Relaxed structures: Ba3NiO4

A uniaxial stress strained Ba3NiO4 along [0001]. Positive strain is tensile. The atoms and the rest of the lattice relaxed, so that the only stress is the imposed one.

Ba3NiO4 (R-3c), spin-polarized, relaxed in r2SCAN (VASP):
{"group": "R-3c", "cell": {"a": 7.827, "c": 16.672}, "sites": [["Ba", "18e", 0, 0.4158, 0.25], ["Ni", "6a", 0, 0, 0.25], ["O", "6b", 0, 0, 0], ["O", "18e", 0, 0.2325, 0.75]]}

Ba3NiO4 (R-3c), -1% uniaxial strain along [0001], spin-polarized, relaxed in r2SCAN (VASP):
{"group": "R-3c", "cell": {"a": 7.845, "c": 16.502}, "sites": [["Ba", "18e", 0, 0.4157, 0.25], ["Ni", "6a", 0, 0, 0.25], ["O", "6b", 0, 0, 0], ["O", "18e", 0, 0.232, 0.75]]}

Ba3NiO4 (R-3c), -1% uniaxial strain along [0001], spin-polarized, relaxed in PBEsol (VASP):
{"group": "R-3c", "cell": {"a": 7.756, "c": 16.326}, "sites": [["Ba", "18e", 0, 0.415, 0.25], ["Ni", "6a", 0, 0, 0.25], ["O", "6b", 0, 0, 0], ["O", "18e", 0, 0.2337, 0.75]]}

Ba3NiO4 (R-3c), +1% uniaxial strain along [0001], spin-polarized, relaxed in r2SCAN (VASP):
{"group": "R-3c", "cell": {"a": 7.808, "c": 16.835}, "sites": [["Ba", "18e", 0, 0.416, 0.25], ["Ni", "6a", 0, 0, 0.25], ["O", "6b", 0, 0, 0], ["O", "18e", 0, 0.233, 0.75]]}

Ba3NiO4 (R-3c), +1% uniaxial strain along [0001], spin-polarized, relaxed in PBEsol (VASP):
{"group": "R-3c", "cell": {"a": 7.721, "c": 16.655}, "sites": [["Ba", "18e", 0, 0.4153, 0.25], ["Ni", "6a", 0, 0, 0.25], ["O", "6b", 0, 0, 0], ["O", "18e", 0, 0.2347, 0.75]]}

Ba3NiO4 (R-3c), +2% uniaxial strain along [0001], spin-polarized, relaxed in r2SCAN (VASP):
{"group": "R-3c", "cell": {"a": 7.788, "c": 17.002}, "sites": [["Ba", "18e", 0, 0.4161, 0.25], ["Ni", "6a", 0, 0, 0.25], ["O", "6b", 0, 0, 0], ["O", "18e", 0, 0.2336, 0.75]]}

Ba3NiO4 (R-3c), +2% uniaxial strain along [0001], spin-polarized, relaxed in PBEsol (VASP):
{"group": "R-3c", "cell": {"a": 7.705, "c": 16.82}, "sites": [["Ba", "18e", 0, 0.4154, 0.25], ["Ni", "6a", 0, 0, 0.25], ["O", "6b", 0, 0, 0], ["O", "18e", 0, 0.2351, 0.75]]}

Ba3NiO4 (R-3c), +2% uniaxial strain along [0001], other dimensions held, spin-polarized, relaxed in r2SCAN (VASP):
{"group": "R-3c", "cell": {"a": 7.825, "c": 17.002}, "sites": [["Ba", "18e", 0, 0.4159, 0.25], ["Ni", "6a", 0, 0, 0.25], ["O", "6b", 0, 0, 0], ["O", "18e", 0, 0.2328, 0.75]]}

Ba3NiO4 (R-3c), +2% uniaxial strain along [0001], other dimensions held, spin-polarized, relaxed in PBEsol (VASP):
{"group": "R-3c", "cell": {"a": 7.738, "c": 16.82}, "sites": [["Ba", "18e", 0, 0.4153, 0.25], ["Ni", "6a", 0, 0, 0.25], ["O", "6b", 0, 0, 0], ["O", "18e", 0, 0.2344, 0.75]]}
